Magnetic moments of HoFe4Ge2 (P42/mnm)

The starting structure is Materials Project mp-1212389.

VASP relaxed the atoms and the lattice in PBE, with PBE PAW potentials (Fe_pv, Ge_d, Ho_3), a 520 eV cutoff, Gaussian smearing of 0.1 eV and 4×4×7 k-points along the computed cell's own vectors. The spins are collinear and spin–orbit coupling is left out, so no moment has an orbital part. An atom's moment is the part within a sphere round it, so the atoms' moments needn't add up to the cell's. In a test, such moments on V to Ni lay typically 0.2 to 0.4 μB from measured ordered moments. In a test, a search of spin orders like the one below ended with antiparallel spins for three in four known antiferromagnets, and with parallel ones for seven in eight ferromagnets.

Computing times, on virtual CPUs of a shared Intel Xeon server
Method | k-points | Work | Runs | Total CPU time
PBE (VASP) | 4×4×7 | 1 cell of 14 atoms, relaxed | 6 | 20 h
A total includes any relaxation, mostly from another method's geometry, and further runs for band edges, spin states, other properties or references, whose cells and meshes can differ.

The 4f electrons of Ho are frozen in the core, as in Ho³⁺, so no computed moment includes theirs. By Hund's rules the free ion has 10 μB, from spin and orbit together, and a crystal's field can lower that. The PBE formation energy is against the pure elements, each relaxed by the same method, and has no fitted corrections. In a test on known compounds, such values lay typically 0.05 eV per atom from measured enthalpies, and over 0.18 in one case of ten. It doesn't show whether the crystal is stable against other compounds.

The crystal is tetragonal, P42/mnm (No. 136), with a = 7.203 Å, c = 3.804 Å. These and the sites are of the conventional cell, and the computed one has 14 atoms.

Element | Site | Position | Spin moment in PBE, without the 4f electrons of Ho (μB)
Fe | 8i | 0.1400, 0.5849, 0 | 1.12
Ge | 4f | 0.2818, 0.2818, 0 | −0.08
Ho | 2a | 0, 0, 0 | −0.22

Net spin moment of the 14-atom cell, without the 4f electrons of Ho: PBE gives 8.05 μB
Formation energy: PBE gives −0.298 eV/atom
Volume: PBE gives 14.10 Å³ per atom

In PBE the state given has parallel spins, and no gap or one of under 0.1 eV. Its spins started with sizes of 3 μB on Fe. The crystal was first relaxed from a start with parallel spins, and two other patterns of signs were then tried at that geometry. The first state is the one given. The nearest other had antiparallel spins that cancel, and lay 35 meV per atom of Fe above it. An order that wasn't tried may lie lower. The relaxation kept the symmetry of the atoms and their starting spins. Any distortions of under 0.02 Å were then averaged out.